Relaxed structures: Pb2CoVO6

In Pb2CoVO6, every Co atom was replaced by Mn or Ga. Each began in the structure of Pb2CoVO6, and the atoms and the lattice relaxed within its symmetry.

Pb2CoVO6 (Pmm2), spin-polarized, relaxed in PBEsol (VASP):
{"group": "Pmm2", "cell": {"a": 3.696, "b": 7.507, "c": 4.766}, "sites": [["Co", "1d", 0.5, 0.5, 0.3883], ["O", "1a", 0, 0, 0.5031], ["O", "1b", 0, 0.5, 0.5326], ["O", "1c", 0.5, 0, 0.0564], ["O", "1d", 0.5, 0.5, 0.0208], ["O", "2h", 0.5, 0.2347, 0.5151], ["Pb", "2g", 0, 0.2641, 0.8427], ["V", "1c", 0.5, 0, 0.403]]}

Pb2MnVO6 (Pmm2), spin-polarized, unstable to distortion according to a learned potential, relaxed in PBEsol (VASP):
{"group": "Pmm2", "cell": {"a": 3.819, "b": 7.615, "c": 4.085}, "sites": [["Mn", "1d", 0.5, 0.5, 0.4468], ["O", "1a", 0, 0, 0.492], ["O", "1b", 0, 0.5, 0.4829], ["O", "1c", 0.5, 0, 0.0059], ["O", "1d", 0.5, 0.5, 0.9728], ["O", "2h", 0.5, 0.2422, 0.4956], ["Pb", "2g", 0, 0.2674, 0.9055], ["V", "1c", 0.5, 0, 0.4168]]}
